Computed properties of Ce2Pt5RhB2 (I4/mmm)

Ce2Pt5RhB2 was modelled from CeRh3B (Pm-3m) by replacing 83.3% of the Rh by Pt in an ordered pattern.

How was it computed?
PBEsol: plane-wave DFT (VASP), gave the structure
SevenNet-0: machine-learned potential, relaxed for itself

Computing times, on virtual CPUs of a shared AMD EPYC server
Method | k-points | One run
PBEsol (VASP) | 7×7×7 | not given
r2SCAN (GPAW) | 7×7×7 | 9.9 min on 8 CPUs
SevenNet-0 | n/a | under 1 s on 1 CPU
One run is the wall time to compute the 10-atom cell from scratch, at fixed geometry with those k-points, plus any analysis of its bands, orbitals and charges, which differs between methods.

A machine-learned potential finds that this structure, once disturbed, distorts and gains at least 128 meV per atom. Bulk Ce2Pt5RhB2 was computed with parallel spins. At its relaxed geometry under PBEsol, one antiparallel start ends within 15 meV per magnetic atom, so the true order is left open.

Where are the atoms?
data_Ce2Pt5RhB2
_symmetry_space_group_name_H-M 'I4/mmm'
_symmetry_Int_Tables_number 139
_cell_length_a 6.116
_cell_length_b 6.116
_cell_length_c 8.555
_cell_angle_alpha 90
_cell_angle_beta 90
_cell_angle_gamma 90
loop_
_atom_site_label
_atom_site_fract_x
_atom_site_fract_y
_atom_site_fract_z
B1 0 0 0.2495
Pt1 0 0 0.5
Rh1 0 0 0
Pt2 0.25 0.25 0.25
Ce1 0 0.5 0

What does the calculation predict?
Method | Formation energy (eV/atom) | Spin moment per atom (μB) | Volume per atom (Å³)
PBEsol | −0.607 | 0.11 | 16.00
SevenNet-0 | −0.716 | n/a | 16.66

It has no band gap in PBEsol.

What is known of its stability?
At 0 K, SevenNet-0 finds it unstable against strain.